Orthorhombic CaB2S4 from first principles

CaB2S4 was built from CaGa2S4 (Cccm) by replacing Ga by B.

Method
We optimised the atoms and lattice with plane-wave r2SCAN in our DFT code, keeping the symmetry. We then ran the hybrid HSE06 (VASP) on the result. For comparison we relaxed it with PBEsol (our DFT code).

Computing times, on virtual CPUs of a shared AMD EPYC server
Method | k-points | One run
r2SCAN (our DFT code) | 5×5×3 | 40 s on 1 CPU
PBEsol (our DFT code) | 5×5×3 | 26 s on 1 CPU
r2SCAN+D3(BJ)-ATM (our DFT code) | 5×5×3 | 22 s on 1 CPU
HSE06 (VASP) | 3×3×2 | not given
DD-RSH-CAM (our DFT code) | 3×3×2 | 82 s on 1 CPU
One run is the wall time to compute the 14-atom cell from scratch, at fixed geometry with those k-points, plus any analysis of its bands, orbitals and charges, which differs between methods. One run of DD-RSH-CAM (our DFT code) leaves out the run for its permittivity.

The formation energy's elemental references include the S8 molecule. For the thermal conductivity, force constants were fitted to randomly displaced supercells, with k-meshes of their own, for the phonons' Boltzmann equation with three-phonon, four-phonon and isotope scattering. The crystal is perfect, ordered and at its 0 K volume, and conduction and scattering by electrons are left out. With r2SCAN or PBEsol, half of about 90 measured crystals came within a fifth and nine in ten within a factor of 2, not counting the softest and most anharmonic, for which no value is given. A learned potential lacks long-range dipole forces, and is typically 10 to 25% from DFT.

Structure
{"space_group": "Cccm (No. 66)", "abc_angstrom": [5.179, 9.853, 9.879], "angles": [90, 90, 90], "sites": [["S", "8k", 0.25, 0.25, 0.3546], ["S", "8l", 0.2427, 0.1045, 0], ["Ca", "4a", 0, 0, 0.25], ["B", "8l", 0.0004, 0.7451, 0]]}

Properties
Property | r2SCAN | HSE06 | PBEsol
Band gap (eV) | 2.50 | 3.27 | 2.07
Formation energy (eV/atom) | −1.082 | n/a | −0.983
Volume per atom (Å³) | 18.00 | n/a | 17.37
Mean lattice thermal conductivity at 300 K (W/(m K)) | 9.14 | n/a | 8.35
Mean static permittivity | n/a | n/a | 9.1

In r2SCAN the gap is nearly direct; the valence edge is mainly S p; the conduction edge is mainly B s, S p and Ca d.

Stability
At 0 K, r2SCAN finds no imaginary vibration at the zone centre.